Relaxed structures: SrTiO3

One point defect at a time was put into SrTiO3: Sr vacancy; Ti-on-Sr antisite; H interstitial. The perfect cell has 40 atoms. Its lattice was held, and the atoms relaxed.

A neutral H interstitial in SrTiO3 (Pm-3m), 40-atom cell, spin-polarized, relaxed in PBEsol (GPAW):
{"group": "P4/mmm", "cell": {"a": 7.798, "c": 7.798}, "sites": [["H", "1a", 0, 0, 0], ["O", "4l", 0, 0.2589, 0], ["O", "4m", 0, 0.25, 0.5], ["O", "4n", 0.2532, 0.5, 0], ["O", "4o", 0.2502, 0.5, 0.5], ["O", "8r", 0.25, 0.25, 0.2506], ["Sr", "2g", 0, 0, 0.2725], ["Sr", "2h", 0.5, 0.5, 0.246], ["Sr", "4i", 0, 0.5, 0.2487], ["Ti", "4j", 0.25, 0.25, 0], ["Ti", "4k", 0.2519, 0.2519, 0.5]]}
